Orthorhombic Pb3ZnSe3Te from first principles

This crystal was derived from Cd3ZnSe3Te (Pmm2; itself made from CdSe by substitution) by replacing Cd by Pb.

How was it computed?
We optimised the atoms and lattice with plane-wave PBEsol in VASP, keeping the symmetry. We then ran the hybrid HSE06 (VASP) and mTASK (VASP) on the result. For comparison we relaxed it with the machine-learned potential MACE-MPA-0.

Computing times, on virtual CPUs of a shared Intel Xeon server
Method | k-points | One run
PBEsol (VASP) | 6×6×2 | 3.3 min on 1 CPU
mTASK (VASP) | 6×6×2 | 55 min on 1 CPU
MN12-SX (VASP) | 3×3×1 | 4.8 min on 2 CPUs
HSE06 (VASP) | 3×3×1 | 2.8 min on 2 CPUs
MACE-MPA-0 | n/a | under 1 s on 1 CPU
One run is the wall time to compute the 8-atom cell from scratch, at fixed geometry with those k-points, plus any analysis of its bands, orbitals and charges, which differs between methods.

A machine-learned potential finds that this structure, once disturbed, distorts and gains at least 96 meV per atom. Spin-orbit coupling is left out of the properties listed below, though the crystal holds Pb and Te. mTASK is a more strongly nonlocal form of the meta-GGA TASK, made for the gaps of low-dimensional materials.

What does the calculation predict?
Property | Method and value
Band gap (eV) | PBEsol gives 0.28, HSE06 gives 0.77, mTASK gives 1.56
Formation energy (eV/atom) | PBEsol gives −0.276, MACE-MPA-0 gives −0.389
Volume per atom (Å³) | PBEsol gives 35.42, MACE-MPA-0 gives 37.49
Harmonic-mean electron mass (m_e) | mTASK gives 0.486
Harmonic-mean hole mass (m_e) | mTASK gives 0.59
Highest TO phonon at Γ (cm⁻¹) | PBEsol gives 187, MACE-MPA-0 gives 159

Local-orbital vdW-DF in the program SIESTA has no result, as its relaxation didn't settle in 14 steps.

What is known of its stability?
At 0 K, PBEsol finds it unstable, with imaginary vibration at the zone centre (down to 34i cm⁻¹).

Where are the atoms?
The crystal is orthorhombic (Pmm2). Its primitive cell in extended XYZ format, in Å:
8
Lattice="4.8299 0 0 0 4.2747 0 0 0 13.7244" pbc="T T T"
Zn 0 0 0.135
Se 0 2.137 8.681
Se 2.415 0 5.045
Se 0 2.137 1.384
Pb 2.415 2.137 10.374
Pb 0 0 6.742
Pb 2.415 2.137 3.099
Te 2.415 0 12.576

Zn has 2 Se at 2.48 and 2 Te at 2.73 Å.